Computed properties of MoReS2Se2 (Cm)

The starting structure is that of MoS2 (R3m), with half of the S replaced by Se and half of the Mo replaced by Re in one ordered arrangement.

The geometry is from PBE+D3(BJ) (GPAW, 500 eV cutoff) under symmetry constraints.

Computing times, on virtual CPUs of a shared server
Method | k-points | One run
PBE+D3(BJ) (GPAW) | 12×7×12 | 4.4 min on 8 CPUs
One run is the wall time to compute the 6-atom cell from scratch, at fixed geometry with those k-points, plus any analysis of its bands, orbitals and charges, which differs between methods.

The density of states is a broadened average over interpolated bands, and can be 20% or more from the value at the Fermi level itself. The formation energy's elemental references include the S8 molecule.

The crystal is monoclinic (Cm). Its primitive cell in extended XYZ format, in Å:
6
Lattice="0 3.1699 0 -0.7865 0 5.4966 6.2727 -1.585 -0.0532" pbc="T T T"
S 4.362 1.585 1.543
S 4.103 0 4.313
Se 1.455 0 2.082
Se 0.944 1.585 4.797
Mo 5.83 0 2.578
Re 6.193 1.585 0.051

Property | PBE+D3(BJ)
Formation energy (eV/atom) | −0.566
Volume per atom (Å³) | 18.19
Density of states at E_F (states/eV per atom) | 0.43

It has no band gap in PBE+D3(BJ), and the states at the Fermi level are mainly Re d and Mo d.